Crystal record: MnRu2PdCo2 (P4mm)

This crystal was built from MnFe2PdNi2 (P4mm; itself made from NiFe by substitution) by replacing Ni by Co, then replacing Fe by Ru.

How was it computed?
Structure relaxed by PBEsol in the program VASP. Also run on that structure: the hybrid HSE06 (our DFT code).

Computing times, on virtual CPUs of a shared AMD EPYC server
Method | k-points | One run
PBEsol (VASP) | 14×14×4 | not given
r2SCAN+rVV10 (our DFT code) | 14×14×4 | 1.9 min on 1 CPU
HSE06 (our DFT code) | 11×11×3 | 82 s on 8 CPUs
HSEsol (our DFT code) | 11×11×3 | 67 s on 8 CPUs
PBEsol+DMFT (w2dynamics) | 18×18×4 | not given
One run is the wall time to compute the 6-atom cell from scratch, at fixed geometry with those k-points, plus any analysis of its bands, orbitals and charges, which differs between methods. DMFT's k-points and times are for primitive cells, which can have fewer atoms, and one run covers its bands and all the iterations of its loop.

The cell's proportions changed by 22% as it relaxed. The formation energy's elemental references include antiferromagnetic fcc Mn. The anisotropy is the energy with the spins across an axis, as a mean over such directions, less that with them along it. Here that axis is the crystal's main axis of symmetry. It is the spin-orbit part alone, with no dipolar or shape energy, for a perfectly ordered crystal at 0 K, from the magnetic force theorem on a finer k-mesh than the one listed (in the first method, 25×25×6). In tests on 17 metals, PBEsol gave the measured sign for 16, but came within a factor of two for only 10. HSE06 tends to make a metal's bands too wide and its moments too large, so a GGA is often nearer to measurement. Bulk MnRu2PdCo2 was computed with parallel spins. At its relaxed geometry under PBEsol, the lower of two antiparallel starts ends about 85 meV per magnetic atom lower, so the moment, gap and stability given are not the ground state's.

Where are the atoms?
The crystal is tetragonal (P4mm). Its primitive cell in JSON:
{"lattice_angstrom": [[2.6048, 0.0, 0.0], [0.0, 2.6048, 0.0], [0.0, 0.0, 10.8393]], "species": ["Mn", "Ru", "Ru", "Co", "Co", "Pd"], "fractional": [[0.0, 0.0, 0.3154], [0.0, 0.0, 0.0064], [0.0, 0.0, 0.682], [0.5, 0.5, 0.1633], [0.5, 0.5, 0.839], [0.5, 0.5, 0.4939]]}

What is known of its stability?
At 0 K, rVV10 in our DFT code finds no imaginary vibration at the zone centre. In PBEsol it is unstable against its elements.

What does the calculation predict?
Property | PBEsol | HSE06
Formation energy (eV/atom) | 0.151 | n/a
Spin moment per atom (μB) | 0.73 | 1.92
Volume per atom (Å³) | 12.26 | n/a
Magnetocrystalline anisotropy (positive for an easy axis), in meV/atom | −0.010 | n/a

It has no band gap in PBEsol, and the states at the Fermi level are mainly Co d and Ru d. It has none in HSE06 or HSEsol either. rVV10 in our DFT code disagrees on the volume per atom, giving 13.14 Å³. Dynamical mean-field theory (PBEsol+DMFT in w2dynamics; U = 7.3 eV and J = 0.88 eV on Co d; U = 6 eV and J = 0.76 eV on Mn d; U = 5.1 eV and J = 0.7 eV on Pd d; U = 4.7 eV and J = 0.62 eV on Ru d) describes the paramagnet at 600 K. Such results depend on U and J. The paramagnet is a metal whose carriers scatter off the localised d electrons of Mn, so no mass enhancement is given. It has unscreened d moments of up to 3.3 μB.